Relaxed structures: MnSiSb2

Films of MnSiSb2 with (11-20) faces were cut to different thicknesses. Each has the bulk's composition, and bare surfaces. Indices refer to the conventional cell of the ordered crystal (P3m1). The in-plane lattice was held at the bulk's, and all atoms relaxed.

MnSiSb2 (P3m1), spin-polarized, relaxed in LDA (VASP):
{"group": "P3m1", "cell": {"a": 3.952, "c": 7.493}, "sites": [["Mn", "1c", "2/3", "1/3", 0.0136], ["Sb", "1a", 0, 0, 0.8637], ["Sb", "1c", "2/3", "1/3", 0.3546], ["Si", "1a", 0, 0, 0.5182]]}

The (11-20) surface of MnSiSb2 (P3m1), 4.0 Å film, spin-polarized, relaxed in LDA (VASP):
8
Lattice="7.4936 0 0 0 6.843 0 0 0 14.9763" pbc="T T F"
Sb 1.336 2.852 6.691
Sb 5.22 6.273 6.692
Si 3.278 1.141 7.488
Mn 7.026 1.139 7.489
Si 3.278 4.563 7.489
Mn 7.026 4.56 7.487
Sb 5.22 2.851 8.284
Sb 1.336 6.273 8.285

The (11-20) surface of MnSiSb2 (P3m1), 5.9 Å film, spin-polarized, relaxed in LDA (VASP):
12
Lattice="7.4936 0 0 0 6.843 0 0 0 16.9527" pbc="T T F"
Sb 5.033 6.263 6.433
Sb 1.245 3.435 6.489
Si 3.731 4.151 7.157
Mn 6.791 4.683 7.539
Mn 0.224 2.379 8.476
Sb 5.193 2.438 8.476
Si 3.374 6.193 8.476
Sb 0.696 6.671 8.476
Mn 6.791 4.683 9.414
Si 3.731 4.151 9.795
Sb 1.245 3.435 10.463
Sb 5.033 6.263 10.52
